Relaxed structures: LaCu2

Films of LaCu2 with (11-20) faces were cut to different thicknesses. Each has the bulk's composition, and bare surfaces. The in-plane lattice was held at the bulk's, and all atoms relaxed.

The (11-20) surface of LaCu2 (P6/mmm), 4.3 Å film, relaxed in PBEsol (Quantum ESPRESSO):
6
Lattice="3.7457 0 0 0 7.4009 0 0 0 15.1397" pbc="T T F"
Cu 1.873 1.214 6.518
Cu 1.873 6.187 6.518
La 0 3.7 6.726
La 0 0 8.413
Cu 1.873 2.487 8.622
Cu 1.873 4.914 8.622

The (11-20) surface of LaCu2 (P6/mmm), 6.4 Å film, relaxed in PBEsol (Quantum ESPRESSO):
9
Lattice="3.7457 0 0 0 7.4009 0 0 0 17.2793" pbc="T T F"
Cu 1.873 1.206 6.576
La 0 3.7 6.621
Cu 1.873 6.195 6.576
La 0 0 8.64
Cu 1.873 2.493 8.64
Cu 1.873 4.908 8.64
Cu 1.873 1.206 10.703
La 0 3.7 10.658
Cu 1.873 6.195 10.703

The (11-20) surface of LaCu2 (P6/mmm), 8.6 Å film, relaxed in PBEsol (Quantum ESPRESSO):
12
Lattice="3.7457 0 0 0 7.4009 0 0 0 19.419" pbc="T T F"
Cu 1.873 1.212 6.564
La 0 3.7 6.639
Cu 1.873 6.189 6.564
La 0 0 8.629
Cu 1.873 2.48 8.633
Cu 1.873 4.921 8.633
Cu 1.873 1.22 10.786
La 0 3.7 10.79
Cu 1.873 6.181 10.786
La 0 0 12.78
Cu 1.873 2.488 12.855
Cu 1.873 4.913 12.855

The (11-20) surface of LaCu2 (P6/mmm), 10.7 Å film, relaxed in PBEsol (Quantum ESPRESSO):
15
Lattice="3.7457 0 0 0 7.4009 0 0 0 21.5586" pbc="T T F"
Cu 1.873 1.211 6.561
La 0 3.7 6.644
Cu 1.873 6.19 6.561
La 0 0 8.647
Cu 1.873 2.478 8.625
Cu 1.873 4.923 8.625
Cu 1.873 1.239 10.779
La 0 3.7 10.779
Cu 1.873 6.162 10.779
La 0 0 12.912
Cu 1.873 2.478 12.934
Cu 1.873 4.923 12.934
La 0 3.7 14.915
Cu 1.873 1.211 14.998
Cu 1.873 6.19 14.998
